Computed properties of W2Al (P42/mnm)

This crystal was modelled from V2Al (P42/mnm; itself made from Nb2Al by substitution) by replacing V by W.

Method
Structure relaxed by PBE in the program Quantum ESPRESSO. Relaxed separately: the machine-learned potential MACE-MPA-0.

Computing times, on virtual CPUs of a shared Intel Xeon (Granite Rapids) server
Method | k-points | One run
PBE (Quantum ESPRESSO) | 3×3×6 | 4.5 min on 16 CPUs
r2SCAN+SOC (our DFT code) | 3×3×6 | not given
MACE-MPA-0 | n/a | under 1 s on 1 CPU
One run is the wall time to compute the 30-atom cell from scratch, at fixed geometry with those k-points, plus any analysis of its bands, orbitals and charges, which differs between methods.

The density of states is a broadened average over interpolated bands, and can be 20% or more from the value at the Fermi level itself.

Structure
data_W2Al
_symmetry_space_group_name_H-M 'P42/mnm'
_symmetry_Int_Tables_number 136
_cell_length_a 9.595
_cell_length_b 9.595
_cell_length_c 5.014
_cell_angle_alpha 90
_cell_angle_beta 90
_cell_angle_gamma 90
loop_
_atom_site_label
_atom_site_fract_x
_atom_site_fract_y
_atom_site_fract_z
Al1 0 0 0
Al2 0.0666 0.7377 0
W1 0.3958 0.3958 0
W2 0.1284 0.4638 0
W3 0.1814 0.1814 0.2486

Stability
At 0 K, PBE in our DFT code finds no imaginary vibration at the zone centre.

Properties
Property | PBE | MACE-MPA-0
Formation energy (eV/atom) | −0.035 | −0.021
Volume per atom (Å³) | 15.39 | 15.29
Bulk modulus (GPa) | n/a | 254
Density of states within 0.4 eV of E_F (states/eV per atom) | 0.53 | n/a
Shear modulus (GPa) | n/a | 97
Highest phonon at Γ (cm⁻¹) | n/a | 338

It has no band gap in PBE, and the states at the Fermi level are mainly W d.